Crystal record: Zr2Hf2PtSe10 (P3m1)

This crystal was derived from Zr2Sn2PtSe10 (P3m1; itself made from SnSe2 by substitution) by replacing Sn by Hf.

VASP relaxed the cell in r2SCAN+rVV10, with PBE PAW potentials (Se, Zr_sv, Hf_pv, Pt), a 500 eV cutoff, Gaussian smearing of 0.1 eV. That geometry also served for the hybrid HSE06 (VASP). A copy was also relaxed with rev-vdW-DF2 (VASP).

Computing times, on virtual CPUs of a shared Intel Xeon server
Method | k-points | One run
r2SCAN+rVV10 (VASP) | 9×9×1 | 6.2 min on 12 CPUs
rev-vdW-DF2 (VASP) | 9×9×1 | 3.2 min on 8 CPUs
r2SCAN (VASP) | 9×9×1 | 35 min on 2 CPUs
PBEsol0 (VASP) | 5×5×1 | 14 min on 16 CPUs
HSE06 (VASP) | 8×8×1 | 29 min on 16 CPUs
One run is the wall time to compute the 15-atom cell from scratch, at fixed geometry with those k-points, plus any analysis of its bands, orbitals and charges, which differs between methods. HSE06 (VASP) takes its exact exchange from every second k-point along each axis.

Spin-orbit coupling is left out of the properties listed below, though the crystal holds Pt. A review of the runs doubts the band gap from PBEsol0 (VASP), as the step to a band edge, which was taken from another method's bands, may not hold here.

The crystal is trigonal (P3m1). Its primitive cell in POSCAR format:
Zr2Hf2PtSe10
1.0
3.7562 0 0
-1.8781 3.253 0
0 0 30.2941
Se Zr Hf Pt
10 2 2 1
Direct
0.6667 0.3333 0.1577
0.3333 0.6667 0.059
0.6667 0.3333 0.3398
0.3333 0.6667 0.2427
0.6667 0.3333 0.5461
0.3333 0.6667 0.4445
0.6667 0.3333 0.7502
0.3333 0.6667 0.6486
0.6667 0.3333 0.9564
0.3333 0.6667 0.8549
0 0 0.3922
0 0 0.8026
0 0 0.0077
0 0 0.5974
0 0 0.2002

Hf has 6 Se at 2.67 Å; Zr has 6 Se at 2.69 Å; Pt has 6 Se at 2.52 Å.

Property | r2SCAN+rVV10 | HSE06 | rev-vdW-DF2
Band gap (eV) | 0.37 | 0.72 | 0.02
Formation energy (eV/atom) | −1.339 | n/a | −1.159
Volume per atom (Å³) | 24.68 | n/a | 24.25
Harmonic-mean electron mass (m_e) | 0.513 | n/a | n/a
Harmonic-mean hole mass (m_e) | 0.86 | n/a | n/a

In r2SCAN+rVV10 the gap is indirect; the valence edge is mainly Se p; the conduction edge is mainly Zr d. The hybrid PBEsol0 in the program VASP disagrees on the band gap, giving 1.28 eV.